ZrPt4S4Se6 (P3m1)

ZrPt4S4Se6 was derived from TiPt4S4Se6 (P3m1; itself made from PtSe2 by substitution) by replacing Ti by Zr.

Method
VASP relaxed the cell in r2SCAN+D3(BJ), with PBE PAW potentials (S, Se, Zr_sv, Pt), a 450 eV cutoff, Gaussian smearing of 0.1 eV. A copy was also relaxed with rev-vdW-DF2 (VASP).

Computing times, on virtual CPUs of a shared Intel Xeon server
Method | k-points | One run
r2SCAN+D3(BJ) (VASP) | 11×11×1 | not given
r2SCAN+D3(BJ) (GPAW) | 11×11×1 | 3.1 min on 8 CPUs
rev-vdW-DF2 (VASP) | 11×11×1 | not given
MGGAC (VASP) | 11×11×1 | not given
HSE06+D3(BJ) (VASP) | 10×10×1 | not given
One run is the wall time to compute the 15-atom cell from scratch, at fixed geometry with those k-points, plus any analysis of its bands, orbitals and charges, which differs between methods. HSE06+D3(BJ) (VASP) takes its exact exchange from every second k-point along each axis.

Spin-orbit coupling is left out of the properties listed below, though the crystal holds Pt. The formation energy's elemental references include the S8 molecule. The density of states is a broadened average over interpolated bands, and can be 20% or more from the value at the Fermi level itself.

Structure
The crystal is trigonal (P3m1). Its primitive cell in fractional coordinates:
a, b, c = 3.668, 3.668, 26.867 Å; α, β, γ = 90°, 90°, 120°
S 0.3333 0.6667 0.4558
S 0.6667 0.3333 0.7454
S 0.6667 0.3333 0.9365
S 0.3333 0.6667 0.832
Zr 0 0 0.9894
Se 0.6667 0.3333 0.1599
Se 0.3333 0.6667 0.0507
Se 0.6667 0.3333 0.3629
Se 0.3333 0.6667 0.2589
Se 0.6667 0.3333 0.5502
Se 0.3333 0.6667 0.649
Pt 0 0 0.2096
Pt 0 0 0.4117
Pt 0 0 0.5996
Pt 0 0 0.7885

Properties
Property | r2SCAN+D3(BJ) | rev-vdW-DF2
Band gap (eV) | 0.04 | 0.00
Formation energy (eV/atom) | −0.707 | −0.628
Volume per atom (Å³) | 20.87 | 20.59
Density of states within 0.4 eV of E_F (states/eV per atom) | n/a | 0.23